Relaxed structures: TaIrGe

The Ge and Ta atoms of TaIrGe were arranged in different patterns on the sites that they share. All patterns used one cell of 12 atoms with 8 of these sites, and the atoms and the lattice relaxed.

TaIrGe (F-43m), relaxed in PBEsol:
{"group": "F-43m", "cell": {"a": 5.962}, "sites": [["Ge", "4b", 0, 0, 0.5], ["Ir", "4c", 0.25, 0.25, 0.25], ["Ta", "4a", 0, 0, 0]]}

TaIrGe (F-43m), relaxed in r2SCAN+SOC:
{"group": "F-43m", "cell": {"a": 5.982}, "sites": [["Ge", "4b", 0, 0, 0.5], ["Ir", "4c", 0.25, 0.25, 0.25], ["Ta", "4a", 0, 0, 0]]}

TaIrGe (P-42m), relaxed in PBEsol:
{"group": "P-42m", "cell": {"a": 6.09, "c": 5.84}, "sites": [["Ge", "1a", 0, 0, 0], ["Ge", "1b", 0.5, 0.5, 0.5], ["Ge", "2e", 0, 0.5, 0], ["Ir", "4n", 0.2483, 0.2483, 0.257], ["Ta", "1c", 0, 0, 0.5], ["Ta", "1d", 0.5, 0.5, 0], ["Ta", "2f", 0, 0.5, 0.5]]}

TaIrGe (P-43m), relaxed in r2SCAN+SOC:
{"group": "P-43m", "cell": {"a": 6.074}, "sites": [["Ge", "1b", 0.5, 0.5, 0.5], ["Ge", "3c", 0, 0.5, 0.5], ["Ir", "4e", 0.2396, 0.2396, 0.7604], ["Ta", "1a", 0, 0, 0], ["Ta", "3d", 0, 0, 0.5]]}

TaIrGe (P4/nmm), relaxed in r2SCAN:
{"group": "P4/nmm", "origin": 2, "cell": {"a": 4.438, "c": 5.785}, "sites": [["Ge", "2b", 0.25, 0.75, 0.5], ["Ir", "2c", 0.25, 0.25, 0.2253], ["Ta", "2a", 0.25, 0.75, 0]]}

TaIrGe (P4/nmm), relaxed in PBEsol:
{"group": "P4/nmm", "origin": 2, "cell": {"a": 4.42, "c": 5.756}, "sites": [["Ge", "2b", 0.25, 0.75, 0.5], ["Ir", "2c", 0.25, 0.25, 0.2261], ["Ta", "2a", 0.25, 0.75, 0]]}
